Cubic Nb6RhNi from first principles

The starting structure is a calculated one, made by putting other elements into a structure from the Materials Project or the Crystallography Open Database and relaxing it with the learned potential PET-OMat.

r2SCAN: meta-GGA DFT (our DFT code), gave the structure
HSE06: hybrid DFT (our DFT code), relaxed for itself

Computing times, on virtual CPUs of a shared AMD EPYC server
Method | k-points | One run
r2SCAN (our DFT code) | 8×8×8 | 38 s on 1 CPU
MS-B86bl (VASP) | 8×8×8 | not given
r2SCAN+rVV10 (our DFT code) | 8×8×8 | 24 s on 1 CPU
HSE06 (our DFT code) | 7×7×7 | 27 s on 8 CPUs
PBEsol+DMFT (w2dynamics) | 8×8×8 | not given
One run is the wall time to compute the 8-atom cell from scratch, at fixed geometry with those k-points, plus any analysis of its bands, orbitals and charges, which differs between methods. DMFT's k-points and times are for primitive cells, which can have fewer atoms, and one run covers its bands and all the iterations of its loop.

The properties listed below are for a state with no moment on Ni. The resistivity is only the part that phonons cause in a perfect, ordered crystal, by the Boltzmann equation with harmonic phonons and no thermal expansion. In tests, half of 74 compounds measured 1.1 to 2 times r2SCAN's value, or 1.2 to 2.1 times PBEsol's, in part from their defects. A quarter measured more, carbides often several times as much, and a few about a third less than was computed. With a mean free path under about 3 nm a real metal's resistivity begins to saturate. That is left out, and may be why PBEsol puts titanium's and vanadium's about 25% high. Vanadium's is 60% high in r2SCAN, which makes its coupling too strong. HSE06 tends to make a metal's bands too wide and its moments too large, so a GGA is often nearer to measurement.

Property | Method and value
Formation energy (eV/atom) | r2SCAN gives −0.195, HSE06 gives −0.211
Volume per atom (Å³) | r2SCAN gives 16.68, HSE06 gives 16.48
Resistivity from phonons at 300 K (mean over directions), in μΩ cm | r2SCAN gives 76.7
Bulk modulus (GPa) | HSE06 gives 209

It has no band gap in r2SCAN, and the states at the Fermi level are mainly Nb d. It has none in HSE06 either. Dynamical mean-field theory (PBEsol+DMFT in w2dynamics; U = 3 eV and J = 0.48 eV on Nb d; U = 8.5 eV and J = 0.93 eV on Ni d; U = 4.5 eV and J = 0.67 eV on Rh d) describes the paramagnet at 600 K. Such results depend on U and J. The paramagnet is a Fermi liquid. It has a mass enhancement of 1.2 and no large unscreened d moment.

At 0 K, r2SCAN finds no imaginary vibration in a supercell of 64 atoms.

The crystal is cubic (Pm-3). Its primitive cell in JSON:
{"lattice_angstrom": [[5.1102, 0.0, 0.0], [0.0, 5.1102, 0.0], [0.0, 0.0, 5.1102]], "species": ["Ni", "Nb", "Nb", "Nb", "Nb", "Nb", "Nb", "Rh"], "fractional": [[0.0, 0.0, 0.0], [0.2493, 0.0, 0.5], [0.7507, 0.0, 0.5], [0.5, 0.2493, 0.0], [0.5, 0.7507, 0.0], [0.0, 0.5, 0.2493], [0.0, 0.5, 0.7507], [0.5, 0.5, 0.5]]}